Relaxed structures: Co2CuAl4

In Co2CuAl4, every Co atom was replaced by Ni, Ru, Rh or Pt. Each began in the structure of Co2CuAl4, and the atoms and the lattice relaxed within its symmetry.

Co2CuAl4 (I4/mmm), relaxed in PBEsol (our DFT code):
{"group": "I4/mmm", "cell": {"a": 2.761, "c": 24.468}, "sites": [["Al", "4e", 0, 0, 0.2061], ["Al", "4e", 0, 0, 0.3832], ["Co", "4e", 0, 0, 0.06], ["Cu", "2b", 0, 0, 0.5]]}

Co2CuAl4 (I4/mmm), relaxed in LDA (VASP):
{"group": "I4/mmm", "cell": {"a": 2.745, "c": 24.212}, "sites": [["Al", "4e", 0, 0, 0.2059], ["Al", "4e", 0, 0, 0.384], ["Co", "4e", 0, 0, 0.0595], ["Cu", "2b", 0, 0, 0.5]]}

Co2CuAl4 (I4/mmm), relaxed in OFR2 (VASP):
{"group": "I4/mmm", "cell": {"a": 2.749, "c": 24.407}, "sites": [["Al", "4e", 0, 0, 0.2064], ["Al", "4e", 0, 0, 0.3821], ["Co", "4e", 0, 0, 0.0606], ["Cu", "2b", 0, 0, 0.5]]}

Co2CuAl4 (I4/mmm), relaxed in r2SCAN+rVV10 (our DFT code):
{"group": "I4/mmm", "cell": {"a": 2.752, "c": 24.366}, "sites": [["Al", "4e", 0, 0, 0.2063], ["Al", "4e", 0, 0, 0.3823], ["Co", "4e", 0, 0, 0.0606], ["Cu", "2b", 0, 0, 0.5]]}

Co2CuAl4 (I4/mmm), relaxed in HSE06 (our DFT code):
{"group": "I4/mmm", "cell": {"a": 2.773, "c": 24.553}, "sites": [["Al", "4e", 0, 0, 0.2056], ["Al", "4e", 0, 0, 0.3848], ["Co", "4e", 0, 0, 0.0618], ["Cu", "2b", 0, 0, 0.5]]}

Ni2CuAl4 (I4/mmm), relaxed in PBEsol (our DFT code):
{"group": "I4/mmm", "cell": {"a": 2.761, "c": 24.563}, "sites": [["Al", "4e", 0, 0, 0.206], ["Al", "4e", 0, 0, 0.3805], ["Cu", "2b", 0, 0, 0.5], ["Ni", "4e", 0, 0, 0.0608]]}

Ni2CuAl4 (I4/mmm), relaxed in r2SCAN+rVV10 (our DFT code):
{"group": "I4/mmm", "cell": {"a": 2.75, "c": 24.509}, "sites": [["Al", "4e", 0, 0, 0.2063], ["Al", "4e", 0, 0, 0.3795], ["Cu", "2b", 0, 0, 0.5], ["Ni", "4e", 0, 0, 0.0612]]}

Ni2CuAl4 (I4/mmm), relaxed in HSE06 (our DFT code):
{"group": "I4/mmm", "cell": {"a": 2.777, "c": 24.487}, "sites": [["Al", "4e", 0, 0, 0.2072], ["Al", "4e", 0, 0, 0.3789], ["Cu", "2b", 0, 0, 0.5], ["Ni", "4e", 0, 0, 0.0632]]}

Ru2CuAl4 (I4/mmm), relaxed in PBEsol (our DFT code):
{"group": "I4/mmm", "cell": {"a": 3.231, "c": 18.909}, "sites": [["Al", "4e", 0, 0, 0.211], ["Al", "4e", 0, 0, 0.3703], ["Cu", "2b", 0, 0, 0.5], ["Ru", "4e", 0, 0, 0.0766]]}

Ru2CuAl4 (I4/mmm), relaxed in r2SCAN+rVV10 (our DFT code):
{"group": "I4/mmm", "cell": {"a": 3.222, "c": 18.933}, "sites": [["Al", "4e", 0, 0, 0.2113], ["Al", "4e", 0, 0, 0.3695], ["Cu", "2b", 0, 0, 0.5], ["Ru", "4e", 0, 0, 0.077]]}

Ru2CuAl4 (I4/mmm), relaxed in HSE06 (our DFT code):
{"group": "I4/mmm", "cell": {"a": 3.229, "c": 19.096}, "sites": [["Al", "4e", 0, 0, 0.2114], ["Al", "4e", 0, 0, 0.3706], ["Cu", "2b", 0, 0, 0.5], ["Ru", "4e", 0, 0, 0.0794]]}

Rh2CuAl4 (I4/mmm), unstable to distortion according to a learned potential, relaxed in PBEsol (our DFT code):
{"group": "I4/mmm", "cell": {"a": 3.253, "c": 18.717}, "sites": [["Al", "4e", 0, 0, 0.2129], ["Al", "4e", 0, 0, 0.369], ["Cu", "2b", 0, 0, 0.5], ["Rh", "4e", 0, 0, 0.0772]]}

Rh2CuAl4 (I4/mmm), unstable to distortion according to a learned potential, relaxed in r2SCAN+rVV10 (our DFT code):
{"group": "I4/mmm", "cell": {"a": 3.242, "c": 18.756}, "sites": [["Al", "4e", 0, 0, 0.2129], ["Al", "4e", 0, 0, 0.3683], ["Cu", "2b", 0, 0, 0.5], ["Rh", "4e", 0, 0, 0.0775]]}

Rh2CuAl4 (I4/mmm), unstable to distortion according to a learned potential, relaxed in HSE06 (our DFT code):
{"group": "I4/mmm", "cell": {"a": 3.257, "c": 18.931}, "sites": [["Al", "4e", 0, 0, 0.2127], ["Al", "4e", 0, 0, 0.3692], ["Cu", "2b", 0, 0, 0.5], ["Rh", "4e", 0, 0, 0.0801]]}

Pt2CuAl4 (I4/mmm), relaxed in PBEsol (our DFT code):
{"group": "I4/mmm", "cell": {"a": 2.834, "c": 25.944}, "sites": [["Al", "4e", 0, 0, 0.2088], ["Al", "4e", 0, 0, 0.3707], ["Cu", "2b", 0, 0, 0.5], ["Pt", "4e", 0, 0, 0.0675]]}

Pt2CuAl4 (I4/mmm), relaxed in LDA (VASP):
{"group": "I4/mmm", "cell": {"a": 2.821, "c": 25.748}, "sites": [["Al", "4e", 0, 0, 0.2086], ["Al", "4e", 0, 0, 0.3709], ["Cu", "2b", 0, 0, 0.5], ["Pt", "4e", 0, 0, 0.0671]]}

Pt2CuAl4 (I4/mmm), relaxed in OFR2 (VASP):
{"group": "I4/mmm", "cell": {"a": 2.827, "c": 25.918}, "sites": [["Al", "4e", 0, 0, 0.2092], ["Al", "4e", 0, 0, 0.3698], ["Cu", "2b", 0, 0, 0.5], ["Pt", "4e", 0, 0, 0.0681]]}

Pt2CuAl4 (I4/mmm), relaxed in r2SCAN+rVV10 (our DFT code):
{"group": "I4/mmm", "cell": {"a": 2.829, "c": 25.878}, "sites": [["Al", "4e", 0, 0, 0.2092], ["Al", "4e", 0, 0, 0.3699], ["Cu", "2b", 0, 0, 0.5], ["Pt", "4e", 0, 0, 0.0681]]}

Pt2CuAl4 (I4/mmm), relaxed in HSE06 (our DFT code):
{"group": "I4/mmm", "cell": {"a": 2.854, "c": 25.855}, "sites": [["Al", "4e", 0, 0, 0.2098], ["Al", "4e", 0, 0, 0.3702], ["Cu", "2b", 0, 0, 0.5], ["Pt", "4e", 0, 0, 0.0689]]}

Pt2CuAl4 (I4/mmm), held on the lattice of Co2CuAl4, relaxed in r2SCAN (our DFT code):
{"group": "I4/mmm", "cell": {"a": 2.758, "c": 24.421}, "sites": [["Al", "4e", 0, 0, 0.2116], ["Al", "4e", 0, 0, 0.365], ["Cu", "2b", 0, 0, 0.5], ["Pt", "4e", 0, 0, 0.0696]]}

Pt2CuAl4 (I4/mmm), held on the lattice of Co2CuAl4, relaxed in PBEsol (our DFT code):
{"group": "I4/mmm", "cell": {"a": 2.761, "c": 24.468}, "sites": [["Al", "4e", 0, 0, 0.2113], ["Al", "4e", 0, 0, 0.3657], ["Cu", "2b", 0, 0, 0.5], ["Pt", "4e", 0, 0, 0.0689]]}

Pt2CuAl4 (I4/mmm), held on the lattice of Co2CuAl4, relaxed in r2SCAN+rVV10 (our DFT code):
{"group": "I4/mmm", "cell": {"a": 2.752, "c": 24.366}, "sites": [["Al", "4e", 0, 0, 0.2116], ["Al", "4e", 0, 0, 0.3651], ["Cu", "2b", 0, 0, 0.5], ["Pt", "4e", 0, 0, 0.0694]]}

Pt2CuAl4 (I4/mmm), held on the lattice of Co2CuAl4, relaxed in HSE06 (our DFT code):
{"group": "I4/mmm", "cell": {"a": 2.773, "c": 24.546}, "sites": [["Al", "4e", 0, 0, 0.2108], ["Al", "4e", 0, 0, 0.3666], ["Cu", "2b", 0, 0, 0.5], ["Pt", "4e", 0, 0, 0.0694]]}
